Relaxed structures: Ba2FeNbO6

In Ba2FeNbO6, a fraction x of the Ba atoms was replaced by Pb. Every composition used one cell of 10 atoms with 2 of these sites, and the atoms and the lattice relaxed.

Ba2FeNbO6 (Fm-3m), spin-polarized, not the ground state, relaxed in HSE06 (VASP):
{"group": "Fm-3m", "cell": {"a": 8.087}, "sites": [["Ba", "8c", 0.25, 0.25, 0.25], ["Fe", "4a", 0, 0, 0], ["Nb", "4b", 0, 0, 0.5], ["O", "24e", 0, 0, 0.2541]]}

Ba2FeNbO6 (Fm-3m), spin-polarized, not the ground state, relaxed in PBEsol (GPAW):
{"group": "Fm-3m", "cell": {"a": 8.085}, "sites": [["Ba", "8c", 0.25, 0.25, 0.25], ["Fe", "4a", 0, 0, 0], ["Nb", "4b", 0, 0, 0.5], ["O", "24e", 0, 0, 0.2538]]}

Ba2FeNbO6 (Fm-3m), spin-polarized, not the ground state, relaxed in SCAN0 (VASP):
{"group": "Fm-3m", "cell": {"a": 8.05}, "sites": [["Ba", "8c", 0.25, 0.25, 0.25], ["Fe", "4a", 0, 0, 0], ["Nb", "4b", 0, 0, 0.5], ["O", "24e", 0, 0, 0.2536]]}

BaPbFeNbO6 (F-43m), spin-polarized, relaxed in PBEsol (GPAW):
{"group": "F-43m", "cell": {"a": 8.026}, "sites": [["Ba", "4c", 0.25, 0.25, 0.25], ["Fe", "4a", 0, 0, 0], ["Nb", "4b", 0, 0, 0.5], ["O", "24f", 0, 0, 0.2529], ["Pb", "4d", 0.25, 0.25, 0.75]]}

BaPbFeNbO6 (F-43m), spin-polarized, relaxed in r2SCAN (VASP):
{"group": "F-43m", "cell": {"a": 8.057}, "sites": [["Ba", "4c", 0.25, 0.25, 0.25], ["Fe", "4a", 0, 0, 0], ["Nb", "4b", 0, 0, 0.5], ["O", "24f", 0, 0, 0.2525], ["Pb", "4d", 0.25, 0.25, 0.75]]}

BaPbFeNbO6 (F-43m), spin-polarized, relaxed in SCAN0 (VASP):
{"group": "F-43m", "cell": {"a": 7.995}, "sites": [["Ba", "4c", 0.25, 0.25, 0.25], ["Fe", "4a", 0, 0, 0], ["Nb", "4b", 0, 0, 0.5], ["O", "24f", 0, 0, 0.2528], ["Pb", "4d", 0.25, 0.25, 0.75]]}

Pb2FeNbO6 (Fm-3m), spin-polarized, relaxed in HSE06 (VASP):
{"group": "Fm-3m", "cell": {"a": 7.979}, "sites": [["Fe", "4a", 0, 0, 0], ["Nb", "4b", 0, 0, 0.5], ["O", "24e", 0, 0, 0.2525], ["Pb", "8c", 0.25, 0.25, 0.25]]}
